Relaxed structures: HfTiO4

In HfTiO4, every Ti atom was replaced by Ge or Sn. Each began in the structure of HfTiO4, and the atoms and the lattice relaxed within its symmetry.

HfGeO4 (P-4m2), held on the lattice of HfTiO4, relaxed in PBEsol (GPAW):
{"group": "P-4m2", "cell": {"a": 3.477, "c": 5.118}, "sites": [["Ge", "1c", 0.5, 0.5, 0.5], ["Hf", "1a", 0, 0, 0], ["O", "2g", 0, 0.5, 0.3294], ["O", "2g", 0, 0.5, 0.8094]]}
